Relaxed structures: BaMoO3

Hydrostatic pressure was applied to BaMoO3. The atoms and the lattice relaxed at each pressure.

BaMoO3 (Pm-3m), relaxed in PW91+U (VASP):
{"group": "Pm-3m", "cell": {"a": 4.075}, "sites": [["Ba", "1b", 0.5, 0.5, 0.5], ["Mo", "1a", 0, 0, 0], ["O", "3d", 0, 0, 0.5]]}

BaMoO3 (Pm-3m), at 5 GPa, relaxed in PBE (our DFT code):
{"group": "Pm-3m", "cell": {"a": 4.024}, "sites": [["Ba", "1b", 0.5, 0.5, 0.5], ["Mo", "1a", 0, 0, 0], ["O", "3d", 0, 0, 0.5]]}

BaMoO3 (Pm-3m), at 5 GPa, relaxed in PW91+U (VASP):
{"group": "Pm-3m", "cell": {"a": 4.038}, "sites": [["Ba", "1b", 0.5, 0.5, 0.5], ["Mo", "1a", 0, 0, 0], ["O", "3d", 0, 0, 0.5]]}

BaMoO3 (Pm-3m), at 5 GPa, relaxed in r2SCAN (our DFT code):
{"group": "Pm-3m", "cell": {"a": 4.006}, "sites": [["Ba", "1b", 0.5, 0.5, 0.5], ["Mo", "1a", 0, 0, 0], ["O", "3d", 0, 0, 0.5]]}

BaMoO3 (Pm-3m), at 10 GPa, relaxed in PBE (our DFT code):
{"group": "Pm-3m", "cell": {"a": 3.992}, "sites": [["Ba", "1b", 0.5, 0.5, 0.5], ["Mo", "1a", 0, 0, 0], ["O", "3d", 0, 0, 0.5]]}

BaMoO3 (Pm-3m), at 10 GPa, relaxed in PW91+U (VASP):
{"group": "Pm-3m", "cell": {"a": 4.004}, "sites": [["Ba", "1b", 0.5, 0.5, 0.5], ["Mo", "1a", 0, 0, 0], ["O", "3d", 0, 0, 0.5]]}

BaMoO3 (Pm-3m), at 10 GPa, relaxed in r2SCAN (our DFT code):
{"group": "Pm-3m", "cell": {"a": 3.977}, "sites": [["Ba", "1b", 0.5, 0.5, 0.5], ["Mo", "1a", 0, 0, 0], ["O", "3d", 0, 0, 0.5]]}

BaMoO3 (Pm-3m), at 15 GPa, relaxed in PBE (our DFT code):
{"group": "Pm-3m", "cell": {"a": 3.964}, "sites": [["Ba", "1b", 0.5, 0.5, 0.5], ["Mo", "1a", 0, 0, 0], ["O", "3d", 0, 0, 0.5]]}

BaMoO3 (Pm-3m), at 15 GPa, relaxed in PW91+U (VASP):
{"group": "Pm-3m", "cell": {"a": 3.975}, "sites": [["Ba", "1b", 0.5, 0.5, 0.5], ["Mo", "1a", 0, 0, 0], ["O", "3d", 0, 0, 0.5]]}

BaMoO3 (Pm-3m), at 15 GPa, relaxed in r2SCAN (our DFT code):
{"group": "Pm-3m", "cell": {"a": 3.95}, "sites": [["Ba", "1b", 0.5, 0.5, 0.5], ["Mo", "1a", 0, 0, 0], ["O", "3d", 0, 0, 0.5]]}

BaMoO3 (Pm-3m), at 20 GPa, relaxed in PBE (our DFT code):
{"group": "Pm-3m", "cell": {"a": 3.938}, "sites": [["Ba", "1b", 0.5, 0.5, 0.5], ["Mo", "1a", 0, 0, 0], ["O", "3d", 0, 0, 0.5]]}

BaMoO3 (Pm-3m), at 20 GPa, relaxed in PW91+U (VASP):
{"group": "Pm-3m", "cell": {"a": 3.947}, "sites": [["Ba", "1b", 0.5, 0.5, 0.5], ["Mo", "1a", 0, 0, 0], ["O", "3d", 0, 0, 0.5]]}

BaMoO3 (Pm-3m), at 20 GPa, relaxed in WC (SIESTA):
{"group": "Pm-3m", "cell": {"a": 3.917}, "sites": [["Ba", "1b", 0.5, 0.5, 0.5], ["Mo", "1a", 0, 0, 0], ["O", "3d", 0, 0, 0.5]]}
